Relaxed structures: BaCaPb

Biaxial strain was applied to BaCaPb in the (100) plane. Positive strain is tensile. The atoms and the rest of the lattice relaxed, so that the only stress is the imposed one.

BaCaPb (Pnma), -0.5% biaxial strain in the (100) plane, relaxed in r2SCAN (VASP):
{"group": "Pnma", "cell": {"a": 8.98, "b": 5.329, "c": 9.693}, "sites": [["Ba", "4c", 0.0213, 0.25, 0.8189], ["Ca", "4c", 0.1438, 0.25, 0.4274], ["Pb", "4c", 0.2236, 0.75, 0.6078]]}

BaCaPb (Pnma), -0.5% biaxial strain in the (100) plane, relaxed in PBEsol (VASP):
{"group": "Pnma", "cell": {"a": 8.84, "b": 5.27, "c": 9.595}, "sites": [["Ba", "4c", 0.0216, 0.25, 0.8185], ["Ca", "4c", 0.1446, 0.25, 0.4278], ["Pb", "4c", 0.2248, 0.75, 0.6087]]}

BaCaPb (Pnma), -1% biaxial strain in the (100) plane, relaxed in r2SCAN (VASP):
{"group": "Pnma", "cell": {"a": 9.008, "b": 5.303, "c": 9.645}, "sites": [["Ba", "4c", 0.0216, 0.25, 0.8195], ["Ca", "4c", 0.1435, 0.25, 0.4272], ["Pb", "4c", 0.2229, 0.75, 0.6083]]}

BaCaPb (Pnma), -1% biaxial strain in the (100) plane, relaxed in PBEsol (VASP):
{"group": "Pnma", "cell": {"a": 8.874, "b": 5.244, "c": 9.547}, "sites": [["Ba", "4c", 0.0219, 0.25, 0.8193], ["Ca", "4c", 0.1441, 0.25, 0.4277], ["Pb", "4c", 0.2239, 0.75, 0.6093]]}

BaCaPb (Pnma), -1.5% biaxial strain in the (100) plane, relaxed in r2SCAN (VASP):
{"group": "Pnma", "cell": {"a": 9.037, "b": 5.276, "c": 9.596}, "sites": [["Ba", "4c", 0.0219, 0.25, 0.8202], ["Ca", "4c", 0.1432, 0.25, 0.427], ["Pb", "4c", 0.2221, 0.75, 0.6088]]}

BaCaPb (Pnma), -1.5% biaxial strain in the (100) plane, relaxed in PBEsol (VASP):
{"group": "Pnma", "cell": {"a": 8.907, "b": 5.217, "c": 9.499}, "sites": [["Ba", "4c", 0.0222, 0.25, 0.8202], ["Ca", "4c", 0.1436, 0.25, 0.4275], ["Pb", "4c", 0.2231, 0.75, 0.6099]]}

BaCaPb (Pnma), -1.5% biaxial strain in the (100) plane, other dimensions held, relaxed in r2SCAN (VASP):
{"group": "Pnma", "cell": {"a": 8.95, "b": 5.276, "c": 9.596}, "sites": [["Ba", "4c", 0.021, 0.25, 0.8192], ["Ca", "4c", 0.1438, 0.25, 0.4269], ["Pb", "4c", 0.2231, 0.75, 0.6081]]}

BaCaPb (Pnma), -1.5% biaxial strain in the (100) plane, other dimensions held, relaxed in PBEsol (VASP):
{"group": "Pnma", "cell": {"a": 8.807, "b": 5.217, "c": 9.499}, "sites": [["Ba", "4c", 0.0212, 0.25, 0.8189], ["Ca", "4c", 0.1446, 0.25, 0.4273], ["Pb", "4c", 0.2242, 0.75, 0.6091]]}
